Relaxed structures: Cu3IrIn8

Hydrostatic pressure was applied to Cu3IrIn8. The atoms and the lattice relaxed at each pressure.

Cu3IrIn8 (Pm-3m), relaxed in r2SCAN+SOC:
{"group": "Pm-3m", "cell": {"a": 6.313}, "sites": [["Cu", "3d", 0, 0, 0.5], ["In", "8g", 0.2496, 0.2496, 0.2496], ["Ir", "1b", 0.5, 0.5, 0.5]]}

Cu3IrIn8 (Pm-3m), relaxed in HISS:
{"group": "Pm-3m", "cell": {"a": 6.316}, "sites": [["Cu", "3d", 0, 0, 0.5], ["In", "8g", 0.2512, 0.2512, 0.2512], ["Ir", "1b", 0.5, 0.5, 0.5]]}

Cu3IrIn8 (Pm-3m), at 1.5 GPa, relaxed in r2SCAN:
{"group": "Pm-3m", "cell": {"a": 6.277}, "sites": [["Cu", "3d", 0, 0, 0.5], ["In", "8g", 0.2494, 0.2494, 0.2494], ["Ir", "1b", 0.5, 0.5, 0.5]]}

Cu3IrIn8 (Pm-3m), at 1.5 GPa, relaxed in PBEsol:
{"group": "Pm-3m", "cell": {"a": 6.242}, "sites": [["Cu", "3d", 0, 0, 0.5], ["In", "8g", 0.2491, 0.2491, 0.2491], ["Ir", "1b", 0.5, 0.5, 0.5]]}

Cu3IrIn8 (Pm-3m), at 1.5 GPa, relaxed in r2SCAN+SOC:
{"group": "Pm-3m", "cell": {"a": 6.274}, "sites": [["Cu", "3d", 0, 0, 0.5], ["In", "8g", 0.2491, 0.2491, 0.2491], ["Ir", "1b", 0.5, 0.5, 0.5]]}

Cu3IrIn8 (Pm-3m), at 1.5 GPa, relaxed in HSE06:
{"group": "Pm-3m", "cell": {"a": 6.305}, "sites": [["Cu", "3d", 0, 0, 0.5], ["In", "8g", 0.2507, 0.2507, 0.2507], ["Ir", "1b", 0.5, 0.5, 0.5]]}

Cu3IrIn8 (Pm-3m), at 1.5 GPa, relaxed in HISS:
{"group": "Pm-3m", "cell": {"a": 6.276}, "sites": [["Cu", "3d", 0, 0, 0.5], ["In", "8g", 0.2507, 0.2507, 0.2507], ["Ir", "1b", 0.5, 0.5, 0.5]]}

Cu3IrIn8 (Pm-3m), at 3 GPa, relaxed in r2SCAN:
{"group": "Pm-3m", "cell": {"a": 6.242}, "sites": [["Cu", "3d", 0, 0, 0.5], ["In", "8g", 0.249, 0.249, 0.249], ["Ir", "1b", 0.5, 0.5, 0.5]]}

Cu3IrIn8 (Pm-3m), at 3 GPa, relaxed in PBEsol:
{"group": "Pm-3m", "cell": {"a": 6.209}, "sites": [["Cu", "3d", 0, 0, 0.5], ["In", "8g", 0.2487, 0.2487, 0.2487], ["Ir", "1b", 0.5, 0.5, 0.5]]}

Cu3IrIn8 (Pm-3m), at 3 GPa, relaxed in r2SCAN+SOC:
{"group": "Pm-3m", "cell": {"a": 6.24}, "sites": [["Cu", "3d", 0, 0, 0.5], ["In", "8g", 0.2488, 0.2488, 0.2488], ["Ir", "1b", 0.5, 0.5, 0.5]]}

Cu3IrIn8 (Pm-3m), at 3 GPa, relaxed in HSE06:
{"group": "Pm-3m", "cell": {"a": 6.266}, "sites": [["Cu", "3d", 0, 0, 0.5], ["In", "8g", 0.2502, 0.2502, 0.2502], ["Ir", "1b", 0.5, 0.5, 0.5]]}

Cu3IrIn8 (Pm-3m), at 3 GPa, relaxed in HISS:
{"group": "Pm-3m", "cell": {"a": 6.24}, "sites": [["Cu", "3d", 0, 0, 0.5], ["In", "8g", 0.2503, 0.2503, 0.2503], ["Ir", "1b", 0.5, 0.5, 0.5]]}

Cu3IrIn8 (Pm-3m), at 4.5 GPa, relaxed in r2SCAN:
{"group": "Pm-3m", "cell": {"a": 6.21}, "sites": [["Cu", "3d", 0, 0, 0.5], ["In", "8g", 0.2487, 0.2487, 0.2487], ["Ir", "1b", 0.5, 0.5, 0.5]]}

Cu3IrIn8 (Pm-3m), at 4.5 GPa, relaxed in PBEsol:
{"group": "Pm-3m", "cell": {"a": 6.177}, "sites": [["Cu", "3d", 0, 0, 0.5], ["In", "8g", 0.2484, 0.2484, 0.2484], ["Ir", "1b", 0.5, 0.5, 0.5]]}

Cu3IrIn8 (Pm-3m), at 4.5 GPa, relaxed in r2SCAN+SOC:
{"group": "Pm-3m", "cell": {"a": 6.208}, "sites": [["Cu", "3d", 0, 0, 0.5], ["In", "8g", 0.2485, 0.2485, 0.2485], ["Ir", "1b", 0.5, 0.5, 0.5]]}

Cu3IrIn8 (Pm-3m), at 4.5 GPa, relaxed in HSE06:
{"group": "Pm-3m", "cell": {"a": 6.232}, "sites": [["Cu", "3d", 0, 0, 0.5], ["In", "8g", 0.2498, 0.2498, 0.2498], ["Ir", "1b", 0.5, 0.5, 0.5]]}

Cu3IrIn8 (Pm-3m), at 4.5 GPa, relaxed in HISS:
{"group": "Pm-3m", "cell": {"a": 6.207}, "sites": [["Cu", "3d", 0, 0, 0.5], ["In", "8g", 0.2499, 0.2499, 0.2499], ["Ir", "1b", 0.5, 0.5, 0.5]]}
